Relaxed structures: Cd3ZnS2Se2

One point defect at a time was put into Cd3ZnS2Se2: S vacancy (4-fold site); Se vacancy; Cd vacancy (next to 4 S and 2 Se). The perfect cell has 32 atoms. Its lattice was held, and the atoms relaxed.

Cd3ZnS2Se2 (Amm2), relaxed in PBEsol (VASP):
{"group": "Amm2", "cell": {"a": 3.927, "b": 10.539, "c": 8.201}, "sites": [["Cd", "2b", 0.5, 0, 0.124], ["Cd", "4d", 0, 0.2394, 0.3791], ["S", "2a", 0, 0, 0.3156], ["S", "2a", 0, 0, 0.8742], ["Se", "4e", 0.5, 0.2215, 0.6158], ["Zn", "2b", 0.5, 0, 0.6965]]}

A neutral S vacancy (4-fold site) in Cd3ZnS2Se2 (Amm2), 32-atom cell, relaxed in PBEsol (VASP):
{"group": "Imm2", "cell": {"a": 10.539, "b": 15.709, "c": 8.201}, "sites": [["Cd", "4c", 0.2396, 0.5, 0.3701], ["Cd", "4c", 0.2419, 0, 0.3679], ["Cd", "4d", 0, 0.0886, 0.2149], ["Cd", "4d", 0, 0.3683, 0.118], ["Cd", "8e", 0.2421, 0.2491, 0.3726], ["S", "2a", 0, 0, 0.8869], ["S", "2b", 0, 0.5, 0.2961], ["S", "2b", 0, 0.5, 0.8608], ["S", "4d", 0, 0.2406, 0.3111], ["S", "4d", 0, 0.2583, 0.8641], ["Se", "8e", 0.2157, 0.1223, 0.6058], ["Se", "8e", 0.2255, 0.3749, 0.6054], ["Zn", "4d", 0, 0.1247, 0.7204], ["Zn", "4d", 0, 0.3767, 0.6862]]}

A neutral Se vacancy in Cd3ZnS2Se2 (Amm2), 32-atom cell, relaxed in PBEsol (VASP):
31
Lattice="0 0 -8.2015 -7.8543 5.2693 -4.1007 7.8543 5.2693 -4.1007" pbc="T T T"
Cd -0.15 7.894 -13.432
Cd 5.736 5.295 -11.661
Cd -5.822 5.244 -11.267
Se -1.984 8.175 -11.208
Cd -1.71 5.28 -11.099
Cd 2.124 5.264 -11.054
S -3.832 5.252 -9.727
S 4.358 5.309 -9.49
S 0.267 5.417 -9.493
Cd -3.854 2.682 -9.379
Cd 3.868 2.659 -9.185
Cd 0.001 2.768 -9.181
Cd 4.006 7.844 -9.084
Cd -0.133 7.916 -9.094
S -7.374 5.052 -8.789
Zn 6.132 5.234 -7.91
Se -2.01 2.861 -7.296
Se 1.94 2.896 -7.188
Se 1.937 7.631 -7.207
Se -2.087 7.675 -7.201
Zn -6.257 5.422 -6.772
Zn -2.206 5.245 -6.6
Zn 1.738 5.269 -6.539
S -4.323 5.051 -5.511
Cd 0.016 2.558 -5.161
S -0.305 5.285 -5.15
Cd 3.852 2.589 -5.143
S 3.513 5.399 -4.887
S -7.738 5.259 -4.78
Se -1.873 2.337 -3.075
Se 1.949 2.548 -3.082

A neutral Cd vacancy (next to 4 S and 2 Se) in Cd3ZnS2Se2 (Amm2), 32-atom cell, spin-polarized, relaxed in PBEsol (VASP):
{"group": "Imm2", "cell": {"a": 10.539, "b": 15.709, "c": 8.201}, "sites": [["Cd", "2b", 0, 0.5, 0.1194], ["Cd", "4d", 0, 0.2292, 0.1448], ["Cd", "8e", 0.2398, 0.3759, 0.3771], ["Cd", "8e", 0.2401, 0.1199, 0.3747], ["S", "4d", 0, 0.0989, 0.328], ["S", "4d", 0, 0.135, 0.8759], ["S", "4d", 0, 0.3681, 0.301], ["S", "4d", 0, 0.3788, 0.8666], ["Se", "4c", 0.2206, 0, 0.6348], ["Se", "4c", 0.2214, 0.5, 0.6169], ["Se", "8e", 0.2203, 0.2488, 0.5993], ["Zn", "2a", 0, 0, 0.7312], ["Zn", "2b", 0, 0.5, 0.6853], ["Zn", "4d", 0, 0.2526, 0.6997]]}
